Relaxed structures: RuNiGe2

In RuNiGe2, every Ge atom was replaced by Al or Si. Each began in the structure of RuNiGe2, and the atoms and the lattice relaxed within its symmetry.

RuNiSi2 (P21), relaxed in PBE (GPAW):
{"group": "P2_1", "cell": {"a": 4.61, "b": 4.65, "c": 4.61, "beta": 90.05}, "sites": [["Ni", "2a", 0.3567, 0.8543, 0.3993], ["Ru", "2a", 0.1515, 0.1449, 0.8785], ["Si", "2a", 0.169, 0.3431, 0.4009], ["Si", "2a", 0.3472, 0.6578, 0.9081]]}

RuNiSi2 (P21), held on the lattice of RuNiGe2, relaxed in PBE (GPAW):
{"group": "P2_1", "cell": {"a": 4.752, "b": 4.827, "c": 4.808, "beta": 90.13}, "sites": [["Ni", "2a", 0.3784, 0.8784, 0.3801], ["Ru", "2a", 0.141, 0.1294, 0.8682], ["Si", "2a", 0.1653, 0.3329, 0.4059], ["Si", "2a", 0.3439, 0.6594, 0.9219]]}
